Relaxed structures: CaSe

One point defect at a time was put into CaSe: Ca vacancy; Se interstitial; Li interstitial. The perfect cell has 32 atoms. Its lattice was held, and the atoms relaxed.

A neutral Ca vacancy in CaSe (Fm-3m), 32-atom cell, relaxed in PBEsol (GPAW):
{"group": "Im-3m", "cell": {"a": 11.752}, "sites": [["Ca", "6b", 0, 0, 0.5], ["Ca", "24h", 0, 0.2472, 0.2472], ["Se", "8c", 0.25, 0.25, 0.25], ["Se", "12d", 0, 0.25, 0.5], ["Se", "12e", 0, 0, 0.2545]]}

A neutral Se interstitial in CaSe (Fm-3m), 32-atom cell, relaxed in PBEsol (GPAW):
{"group": "Fmm2", "cell": {"a": 11.752, "b": 16.619, "c": 16.619}, "sites": [["Ca", "8b", 0.25, 0.25, 0.2424], ["Ca", "8b", 0.25, 0.25, 0.4965], ["Ca", "8c", 0, 0.121, 0.3699], ["Ca", "8c", 0, 0.1232, 0.6176], ["Ca", "8c", 0, 0.1339, 0.1258], ["Ca", "8c", 0, 0.1537, 0.868], ["Ca", "8d", 0.2414, 0, 0.9917], ["Ca", "8d", 0.2479, 0, 0.7456], ["Se", "4a", 0, 0, 0.0371], ["Se", "4a", 0, 0, 0.2454], ["Se", "4a", 0, 0, 0.4935], ["Se", "4a", 0, 0, 0.7326], ["Se", "4a", 0, 0, 0.8929], ["Se", "8c", 0, 0.2445, 0.4986], ["Se", "8c", 0, 0.2478, 0.2412], ["Se", "16e", 0.2482, 0.129, 0.369], ["Se", "16e", 0.2494, 0.1251, 0.6195]]}

A neutral Li interstitial in CaSe (Fm-3m), 32-atom cell, spin-polarized, relaxed in PBEsol (GPAW):
{"group": "I-43m", "cell": {"a": 11.752}, "sites": [["Ca", "8c", 0.1371, 0.1371, 0.1371], ["Ca", "24g", 0.1228, 0.1228, 0.6266], ["Li", "2a", 0, 0, 0], ["Se", "8c", 0.1208, 0.1208, 0.8792], ["Se", "24g", 0.121, 0.3731, 0.6269]]}
